SnAgIn (P4/nmm)

SnAgIn was modelled from AuAgIn (P4/nmm) by replacing Au by Sn.

Method
We optimised the atoms and lattice with plane-wave r2SCAN in our DFT code, keeping the symmetry. For comparison we relaxed it with PBEsol (our DFT code).

Computing times, on virtual CPUs of a shared AMD EPYC server
Method | k-points | One run
r2SCAN (our DFT code) | 10×10×4 | 52 s on 1 CPU
PBEsol (our DFT code) | 10×10×4 | 35 s on 1 CPU
r2SCAN+SOC (our DFT code) | 10×10×4 | 53 s on 2 CPUs
HSE06 (our DFT code) | 8×8×3 | 42 s on 4 CPUs
sX-LDA (VASP) | 8×8×4 | not given
One run is the wall time to compute the 6-atom cell from scratch, at fixed geometry with those k-points, plus any analysis of its bands, orbitals and charges, which differs between methods. sX-LDA (VASP) takes its exact exchange from every second k-point along each axis.

The cell's proportions changed by 24% as it relaxed. The plasma energy is the unscreened one, from the bands' slopes on the Fermi surface, which was sampled on a fine grid of its own, and not on the k-mesh. It is not the plasmon's energy, which is shifted by transitions between bands. Among metals that have been measured, Drude fits to optical data mostly come within 10% of such values for simple and noble metals. They are up to about 40% lower for transition metals and their compounds, and lower still for strongly correlated ones. The mean over directions is a root mean square, and can be far from the value in any one direction: here the values in the basal plane and along c differ by a factor of up to 1.6. The product ρλ of resistivity and mean free path follows from the Fermi surface alone, which was sampled on a fine grid of its own, and not on the k-mesh. It assumes one mean free path λ for all electrons, and gives neither ρ nor λ by itself. The smaller it is, the less resistivity a thin film's or wire's surfaces add. As a guide to real films it is rough: among metals that have been measured, fits to resistivity against thickness match it for some, and are larger for most, at times tenfold. The mean over directions is a harmonic one, and can be far from the value in any one direction: here the values in the basal plane and along c differ by a factor of up to 2.4.

Structure
The crystal is tetragonal (P4/nmm). Its primitive cell in POSCAR format:
SnAgIn
1.0
3.572 0 0
0 3.572 0
0 0 10.8489
Ag In Sn
2 2 2
Direct
0.5 0 0.063
0 0.5 0.937
0.5 0 0.7881
0 0.5 0.2119
0.5 0 0.3945
0 0.5 0.6055

Properties
Property | Method and value
Formation energy (eV/atom) | r2SCAN gives 0.097, PBEsol gives 0.007
Volume per atom (Å³) | r2SCAN gives 23.07, PBEsol gives 22.32
Drude plasma energy (mean over directions), in eV | r2SCAN gives 7.02, PBEsol gives 7.01
Resistivity times mean free path, ρλ (mean over directions), in 10⁻¹⁶ Ω m² | r2SCAN gives 12.2, PBEsol gives 11.9

It has no band gap in r2SCAN. It has none in HSE06 or sX-LDA either. The machine-learned potential PET-OMat-S has no result, as it relaxes the crystal to another structure.

Stability
At 0 K, PBEsol finds an imaginary vibration in a supercell of 192 atoms, which may only come from too few k-points. In r2SCAN it is unstable against its elements.